Relaxed structures: Li6S2HI

Biaxial strain was applied to Li6S2HI in the (001) plane. Positive strain is tensile. Indices refer to the conventional cell of the ordered crystal (C2). The atoms and the rest of the lattice relaxed, so that the only stress is the imposed one.

Li6S2HI (C2), -3% biaxial strain in the (001) plane, relaxed in PBEsol (GPAW):
{"group": "C2", "cell": {"a": 6.464, "b": 5.853, "c": 9.329, "beta": 95.85}, "sites": [["H", "2b", 0, 0.4982, 0.5], ["I", "2a", 0, 0.5051, 0], ["Li", "2a", 0, 0.9998, 0], ["Li", "2b", 0, 0.8093, 0.5], ["Li", "4c", 0.1263, 0.3233, 0.6449], ["Li", "4c", 0.2317, 0.7727, 0.7944], ["S", "4c", 0.048, 0.9978, 0.2772]]}

Li6S2HI (C2), -1.5% biaxial strain in the (001) plane, relaxed in PBEsol (GPAW):
{"group": "C2", "cell": {"a": 6.564, "b": 5.943, "c": 9.171, "beta": 96.09}, "sites": [["H", "2b", 0, 0.4989, 0.5], ["I", "2a", 0, 0.5056, 0], ["Li", "2a", 0, 0.9994, 0], ["Li", "2b", 0, 0.8065, 0.5], ["Li", "4c", 0.1286, 0.3224, 0.6466], ["Li", "4c", 0.2309, 0.7728, 0.793], ["S", "4c", 0.0476, 0.9996, 0.2772]]}

Li6S2HI (C2), +1.5% biaxial strain in the (001) plane, relaxed in PBEsol (GPAW):
{"group": "C2", "cell": {"a": 6.764, "b": 6.124, "c": 8.912, "beta": 96.52}, "sites": [["H", "2b", 0, 0.5001, 0.5], ["I", "2a", 0, 0.5066, 0], ["Li", "2a", 0, 0.9966, 0], ["Li", "2b", 0, 0.802, 0.5], ["Li", "4c", 0.1318, 0.3218, 0.6502], ["Li", "4c", 0.2309, 0.7734, 0.791], ["S", "4c", 0.0467, 0.0022, 0.2774]]}

Li6S2HI (C2), +3% biaxial strain in the (001) plane, relaxed in PBEsol (GPAW):
{"group": "C2", "cell": {"a": 6.863, "b": 6.215, "c": 8.805, "beta": 96.75}, "sites": [["H", "2b", 0, 0.5008, 0.5], ["I", "2a", 0, 0.5074, 0], ["Li", "2a", 0, 0.9935, 0], ["Li", "2b", 0, 0.8002, 0.5], ["Li", "4c", 0.1329, 0.3219, 0.652], ["Li", "4c", 0.2317, 0.7739, 0.7904], ["S", "4c", 0.0462, 0.0033, 0.2777]]}

Li6S2HI (C2), +3% biaxial strain in the (001) plane, other dimensions held, relaxed in PBEsol (GPAW):
{"group": "C2", "cell": {"a": 6.863, "b": 6.215, "c": 9.037, "beta": 96.49}, "sites": [["H", "2b", 0, 0.5013, 0.5], ["I", "2a", 0, 0.5049, 0], ["Li", "2a", 0, 0.994, 0], ["Li", "2b", 0, 0.8058, 0.5], ["Li", "4c", 0.1317, 0.3226, 0.6518], ["Li", "4c", 0.2311, 0.7725, 0.7908], ["S", "4c", 0.0457, 0.0019, 0.2762]]}
